Relaxed structures: HfZrO4

In HfZrO4, one Hf atom in 4 was replaced by Sc, Sb or Bi. All runs used one cell of 24 atoms, in which the atoms and the lattice relaxed.

HfZrO4 (I41md), relaxed in r2SCAN+rVV10:
{"group": "I4_1md", "cell": {"a": 7.162, "c": 10.378}, "sites": [["Hf", "8b", 0, 0.2502, 0.0007], ["O", "4a", 0, 0, 0.0988], ["O", "4a", 0, 0, 0.3503], ["O", "4a", 0, 0, 0.6007], ["O", "4a", 0, 0, 0.8491], ["O", "16c", 0.2482, 0.2511, 0.1507], ["Zr", "8b", 0, 0.2498, 0.4997]]}

Sc substituting for Hf in HfZrO4 (I41md), 1 in 4, spin-polarized, relaxed in HSE06 (doubtful: the cells may differ in a second way, such as a distortion that only some of them made, so their differences needn't come from the stated change):
24
Lattice="0 6.9701 0 -4.4397 0 6.0099 2.1207 3.485 5.8791" pbc="T T T"
O 0.13 3.485 2.527
O 0.06 6.97 2.755
O -1.564 1.787 3.745
O -1.564 5.183 3.745
O 0.85 5.256 4.888
O 0.85 8.684 4.888
O -2.022 6.97 5.453
O -2.129 3.485 5.716
Sc 2.058 3.485 5.735
Zr -0.994 5.237 5.831
Zr -0.994 8.703 5.831
Zr -4.383 3.485 5.988
O 0.235 6.97 6.735
O -3.8 1.654 6.825
O 0.289 3.485 6.836
O -3.8 5.316 6.825
O -1.346 5.238 7.915
O -1.346 8.702 7.915
Hf -3.169 5.164 8.841
Zr -0.092 6.97 8.762
Hf -3.169 8.776 8.841
Hf -0.124 3.485 8.866
O -2.035 3.485 9.673
O -1.997 6.97 9.757

Sc substituting for Hf in HfZrO4 (I41md), 1 in 4, spin-polarized, relaxed in PBEsol (doubtful):
24
Lattice="0 7.1872 0 -4.1284 0 5.8855 2.1324 3.5936 5.8753" pbc="T T T"
Sc 0 7.187 0.006
O 0.218 3.594 2.38
O 0.214 7.187 2.433
Zr -2.059 3.594 2.957
Hf -2.065 7.187 2.956
O -1.224 1.802 3.535
O -1.224 5.385 3.535
O 0.87 5.436 4.994
O 0.87 8.939 4.994
O -1.834 3.594 5.296
O -1.8 7.187 5.263
Zr -4.117 3.594 5.906
Zr -0.987 5.394 5.891
Zr -0.987 8.981 5.891
O -3.281 1.798 6.512
O -3.281 5.39 6.512
O 0.256 3.594 6.777
O 0.257 7.187 6.78
O -1.184 5.396 7.959
O -1.184 8.979 7.959
Hf -3.057 5.388 8.829
Hf -3.057 8.987 8.829
O -1.809 3.594 9.696
O -1.791 7.187 9.708

Sc substituting for Hf in HfZrO4 (I41md), 1 in 4, spin-polarized, relaxed in r2SCAN (doubtful: the cells may differ in a second way, such as a distortion that only some of them made, so their differences needn't come from the stated change):
24
Lattice="0 7.0329 0 -4.3708 0 6.0189 2.1254 3.5164 5.9157" pbc="T T T"
O 0.115 3.516 2.527
O 0.095 7.033 2.745
Hf -2.182 7.033 3.021
O -1.533 1.803 3.753
O -1.533 5.23 3.753
O 0.855 5.272 4.922
O 0.855 8.794 4.922
O -2.019 7.033 5.456
O -2.037 3.516 5.73
Zr -0.976 5.299 5.865
Zr -0.976 8.767 5.865
Zr -4.312 3.516 5.998
O 0.243 7.033 6.749
O -3.701 1.699 6.809
O -3.701 5.334 6.809
O 0.339 3.516 6.913
O -1.312 5.31 7.956
O -1.312 8.755 7.956
Zr -0.045 7.033 8.796
Hf -3.141 1.808 8.867
Hf -3.141 5.225 8.867
O -1.982 3.516 9.7
O -1.933 7.033 9.824
Sc -2.263 3.516 11.781

Sc substituting for Hf in HfZrO4 (I41md), 1 in 4, spin-polarized, relaxed in r2SCAN+rVV10 (doubtful: the cells may differ in a second way, such as a distortion that only some of them made, so their differences needn't come from the stated change):
24
Lattice="0 6.8439 0 -4.4014 0 6.208 2.0555 3.4219 6.0382" pbc="T T T"
O 0.001 6.844 2.763
O 0.032 3.422 2.886
O -1.629 1.665 3.939
O -1.629 5.179 3.939
O 0.864 5.207 5.003
O 0.864 8.481 5.003
O -2.182 3.422 5.843
O -2.14 6.844 5.921
Zr -0.99 5.152 5.997
Zr -0.99 8.535 5.997
O 0.225 3.422 6.871
O 0.242 6.844 6.933
O -3.832 1.704 7.134
O -3.832 5.139 7.134
O -1.337 5.112 8.115
O -1.337 8.575 8.115
Hf -0.151 3.422 8.908
Zr -0.062 6.844 8.991
Hf -3.155 5.091 9.125
Hf -3.155 8.597 9.125
O -1.99 3.422 9.956
O -1.997 6.844 9.95
Sc -2.283 3.422 12.074
Zr -2.296 6.844 12.065

Sb substituting for Hf in HfZrO4 (I41md), 1 in 4, spin-polarized, relaxed in HSE06:
24
Lattice="0 7.191 0 -4.1371 0 5.8998 2.2556 3.5955 5.9727" pbc="T T T"
O 0.368 3.595 2.353
O 0.234 7.191 2.614
Hf -1.945 7.191 3.044
O -1.231 1.862 3.531
O -1.231 5.329 3.531
O 0.921 5.262 5.046
O 0.921 9.12 5.046
O -1.609 7.191 5.238
O -1.812 3.595 5.437
Sb 2.085 3.595 5.864
Zr -4.069 3.595 5.966
Zr -0.955 5.399 5.963
Zr -0.955 8.983 5.963
O -3.282 1.752 6.521
O -3.282 5.439 6.521
O 0.436 7.191 6.842
O 0.329 3.595 6.941
O -1.157 5.505 8.001
O -1.157 8.877 8.001
Hf -3.007 5.399 8.875
Zr 0.125 7.191 8.9
Hf -3.007 8.983 8.875
O -1.635 3.595 9.75
O -1.704 7.191 9.885

Sb substituting for Hf in HfZrO4 (I41md), 1 in 4, spin-polarized, relaxed in PBEsol:
24
Lattice="0 7.1784 0 -4.1146 0 5.8883 2.2021 3.5892 5.9321" pbc="T T T"
O 0.274 3.589 2.373
O 0.222 7.178 2.469
Zr -2.051 3.589 2.957
Hf 1.102 5.383 2.976
Hf -2.018 7.178 2.977
Hf 1.102 8.974 2.976
O -1.202 1.813 3.541
O -1.202 5.366 3.541
O 0.92 5.436 5.036
O 0.92 8.92 5.036
O -1.819 3.589 5.343
O -1.746 7.178 5.266
Sb 2.193 3.589 5.931
Zr -0.953 5.383 5.931
Zr 2.184 7.178 5.925
Zr -0.953 8.973 5.931
O -3.244 1.791 6.526
O -3.244 5.388 6.526
O 0.305 3.589 6.818
O 0.32 7.178 6.836
O -1.136 5.359 7.997
O -1.136 8.998 7.997
O -1.742 3.589 9.743
O -1.72 7.178 9.75

Sb substituting for Hf in HfZrO4 (I41md), 1 in 4, spin-polarized, relaxed in r2SCAN:
24
Lattice="0 7.2019 0 -4.1451 0 5.9147 2.2589 3.601 5.9869" pbc="T T T"
O 0.362 3.601 2.374
O 0.241 7.202 2.616
Hf -1.957 7.202 3.044
O -1.232 1.854 3.534
O -1.232 5.348 3.534
O 0.926 5.282 5.055
O 0.926 9.122 5.055
O -1.621 7.202 5.253
O -1.81 3.601 5.432
Sb 2.096 3.601 5.88
Zr -4.089 3.601 5.972
Zr -0.957 5.408 5.98
Zr -0.957 8.996 5.98
O -3.289 1.76 6.542
O -3.289 5.442 6.542
O 0.429 7.202 6.863
O 0.331 3.601 6.957
O -1.162 5.5 8.025
O -1.162 8.904 8.025
Hf -3.014 5.408 8.898
Zr 0.135 7.202 8.933
Hf -3.014 8.996 8.898
O -1.637 3.601 9.775
O -1.707 7.202 9.904

Sb substituting for Hf in HfZrO4 (I41md), 1 in 4, spin-polarized, relaxed in r2SCAN+rVV10:
24
Lattice="0 7.1728 0 -4.134 0 5.9068 2.2167 3.5864 5.9537" pbc="T T T"
O 0.308 3.586 2.367
O 0.219 7.173 2.548
Hf -1.997 7.173 3.009
O -1.216 1.831 3.543
O -1.216 5.342 3.543
O 0.923 5.35 5.048
O 0.923 8.995 5.048
O -1.692 7.173 5.249
O -1.829 3.586 5.388
Zr -4.118 3.586 5.929
Sb 2.124 3.586 5.894
Zr -0.964 5.386 5.954
Zr -0.964 8.96 5.954
O -3.273 1.762 6.54
O -3.273 5.411 6.54
O 0.354 7.173 6.845
O 0.313 3.586 6.879
O -1.154 5.401 8.015
O -1.154 8.945 8.015
Hf -3.024 5.385 8.883
Zr 0.129 7.173 8.908
Hf -3.024 8.961 8.883
O -1.71 3.586 9.765
O -1.731 7.173 9.82

Bi substituting for Hf in HfZrO4 (I41md), 1 in 4, spin-polarized, relaxed in HSE06:
24
Lattice="0 7.2337 0 -4.1412 0 5.9086 2.2457 3.6168 5.973" pbc="T T T"
O 0.275 3.617 2.451
O 0.267 7.234 2.492
Zr -2.073 3.617 2.964
Hf -2.005 7.234 3.013
O -1.234 1.813 3.537
O -1.234 5.42 3.537
O 0.916 5.461 5.049
O 0.916 9.007 5.049
O -1.755 3.617 5.343
O -1.724 7.234 5.313
Bi 2.231 3.617 5.976
Zr -0.947 5.419 5.963
Zr 2.216 7.234 5.965
Zr -0.947 9.048 5.963
O -3.252 1.868 6.557
O -3.252 5.365 6.557
O 0.278 3.617 6.914
O 0.391 7.234 6.875
O -1.151 5.493 8.015
O -1.151 8.974 8.015
Hf -3.014 1.816 8.897
Hf -3.014 5.417 8.897
O -1.699 3.617 9.723
O -1.689 7.234 9.849

Bi substituting for Hf in HfZrO4 (I41md), 1 in 4, spin-polarized, relaxed in PBEsol:
24
Lattice="0 7.2278 0 -4.1411 0 5.9016 2.2248 3.6139 5.9513" pbc="T T T"
Bi -0.007 0 0.01
O 0.236 3.614 2.461
O 0.263 7.228 2.456
Zr -2.069 3.614 2.966
Hf -2.014 7.228 3.005
O -1.224 1.796 3.539
O -1.224 5.432 3.539
O 0.915 5.449 5.039
O 0.915 9.007 5.039
O -1.76 3.614 5.292
O -1.761 7.228 5.309
Zr -0.957 5.413 5.949
Zr 2.191 7.228 5.941
Zr -0.957 9.043 5.949
O -3.23 1.895 6.567
O -3.23 5.332 6.567
O 0.361 7.228 6.84
O 0.224 3.614 6.895
O -1.15 5.504 8.009
O -1.15 8.952 8.009
Hf -3.022 1.818 8.876
Hf -3.022 5.41 8.876
O -1.729 3.614 9.664
O -1.725 7.228 9.818

Bi substituting for Hf in HfZrO4 (I41md), 1 in 4, spin-polarized, relaxed in r2SCAN:
24
Lattice="0 7.2541 0 -4.1449 0 5.9242 2.2565 3.6271 5.9949" pbc="T T T"
O 0.275 3.627 2.482
O 0.28 7.254 2.498
Zr -2.072 3.627 2.972
Hf -2.003 7.254 3.02
O -1.236 1.809 3.541
O -1.236 5.445 3.541
O 0.922 5.465 5.06
O 0.922 9.044 5.06
O -1.745 3.627 5.345
O -1.727 7.254 5.337
Bi 2.243 3.627 5.994
Zr -0.945 5.434 5.986
Zr 2.233 7.254 5.984
Zr -0.945 9.074 5.986
O -3.251 1.887 6.584
O -3.251 5.367 6.584
O 0.405 7.254 6.895
O 0.272 3.627 6.952
O -1.154 5.526 8.041
O -1.154 8.982 8.041
Hf -3.014 1.821 8.923
Hf -3.014 5.433 8.923
O -1.682 3.627 9.736
O -1.685 7.254 9.884

Bi substituting for Hf in HfZrO4 (I41md), 1 in 4, spin-polarized, relaxed in r2SCAN+rVV10:
24
Lattice="0 7.2346 0 -4.1391 0 5.9113 2.2374 3.6173 5.9707" pbc="T T T"
O 0.258 3.617 2.467
O 0.268 7.235 2.477
Zr -2.067 3.617 2.968
Hf -2.01 7.235 3.008
O -1.227 1.801 3.54
O -1.227 5.434 3.54
O 0.919 5.454 5.047
O 0.919 9.015 5.047
O -1.759 3.617 5.32
O -1.744 7.235 5.32
Bi 2.229 3.617 5.974
Zr -0.95 5.42 5.965
Zr 2.211 7.235 5.959
Zr -0.95 9.049 5.965
O -3.241 1.883 6.574
O -3.241 5.352 6.574
O 0.254 3.617 6.916
O 0.378 7.235 6.865
O -1.15 5.499 8.025
O -1.15 8.97 8.025
Hf -3.016 1.816 8.898
Hf -3.016 5.418 8.898
O -1.706 3.617 9.705
O -1.706 7.235 9.843
